Relaxed structures: BaFe2HfO6

In BaFe2HfO6, every Fe atom was replaced by Al, Ti or Bi. Each began in the structure of BaFe2HfO6, and the atoms and the lattice relaxed within its symmetry.

BaAl2HfO6 (P4/mmm), held on the lattice of BaFe2HfO6, relaxed in PBE:
{"group": "P4/mmm", "cell": {"a": 3.823, "c": 7.604}, "sites": [["Al", "2g", 0, 0, 0.2391], ["Ba", "1d", 0.5, 0.5, 0.5], ["Hf", "1c", 0.5, 0.5, 0], ["O", "1a", 0, 0, 0], ["O", "1b", 0, 0, 0.5], ["O", "4i", 0, 0.5, 0.2096]]}
